Orthorhombic Zr2TiSi6 from first principles

Zr2TiSi6 was built from Zr2MoSi6 (C222; itself made from Ti2MoSi6 by substitution) by replacing Mo by Ti.

How was it computed?
The geometry is from r2SCAN (our DFT code, 500 eV cutoff) under symmetry constraints. Values from PBEsol (our DFT code) follow a separate relaxation.

Computing times, on virtual CPUs of a shared AMD EPYC server
Method | k-points | One run
r2SCAN (our DFT code) | 8×8×5 | 62 s on 1 CPU
PBEsol (our DFT code) | 8×8×5 | 30 s on 1 CPU
r2SCAN+rVV10 (VASP) | 8×8×5 | not given
HSE06 (our DFT code) | 8×8×5 | 80 s on 4 CPUs
PBEsol+DMFT (w2dynamics) | 8×8×6 | not given
One run is the wall time to compute the 9-atom cell from scratch, at fixed geometry with those k-points, plus any analysis of its bands, orbitals and charges, which differs between methods. DMFT's k-points and times are for primitive cells, which can have fewer atoms, and one run covers its bands and all the iterations of its loop.

The resistivity is only the part that phonons cause in a perfect, ordered crystal, by the Boltzmann equation with harmonic phonons and no thermal expansion. In tests, half of 74 compounds measured 1.1 to 2 times r2SCAN's value, or 1.2 to 2.1 times PBEsol's, in part from their defects. A quarter measured more, carbides often several times as much, and a few about a third less than was computed. The mean over directions is the inverse of the mean conductivity, and is near a polycrystal's value.

Where are the atoms?
The crystal is orthorhombic (C222). Its primitive cell in fractional coordinates:
a, b, c = 4.936, 4.936, 6.786 Å; α, β, γ = 90°, 90°, 120.66°
Si 0.1572 0.8428 0
Si 0.1632 0.3168 0.6743
Si 0.6832 0.8368 0.3257
Si 0.8428 0.1572 0
Si 0.8368 0.6832 0.6743
Si 0.3168 0.1632 0.3257
Zr 0.5 0 0.6654
Zr 0 0.5 0.3346
Ti 0.5 0.5 0

What does the calculation predict?
Formation energy (eV/atom): r2SCAN gives −0.475, PBEsol gives −0.618
Volume per atom (Å³): r2SCAN gives 15.80, PBEsol gives 15.50
Resistivity from phonons at 300 K (mean over directions), in μΩ cm: r2SCAN gives 21.5, PBEsol gives 20.6
Bulk modulus (GPa): PBEsol gives 144

It has no band gap in r2SCAN, and the states at the Fermi level are mainly Zr d, Si p and Ti d. It has none in HSE06 either. VdW-DF2 in the program VASP disagrees on the formation energy, giving −0.136 eV/atom. Dynamical mean-field theory (PBEsol+DMFT in w2dynamics; U = 3.7 eV and J = 0.57 eV on Ti d) describes the paramagnet at 600 K. Such results depend on U and J. The paramagnet is a Fermi liquid. It has a mass enhancement of 1.0 and no large unscreened d moment.

What is known of its stability?
At 0 K, r2SCAN finds no imaginary vibration in a supercell of 162 atoms.